Relaxed structures: BiNbSe4

In BiNbSe4, every Nb atom was replaced by V, Sb or Ta. Each began in the structure of BiNbSe4, and the atoms and the lattice relaxed within its symmetry.

BiVSe4 (Cmmm), held on the lattice of BiNbSe4, spin-polarized, relaxed in PBEsol:
{"group": "Cmmm", "cell": {"a": 9.288, "b": 9.352, "c": 3.793}, "sites": [["Bi", "2c", 0, 0.5, 0.5], ["Se", "4g", 0.2319, 0.5, 0], ["Se", "4j", 0, 0.1719, 0.5], ["V", "2a", 0, 0, 0]]}
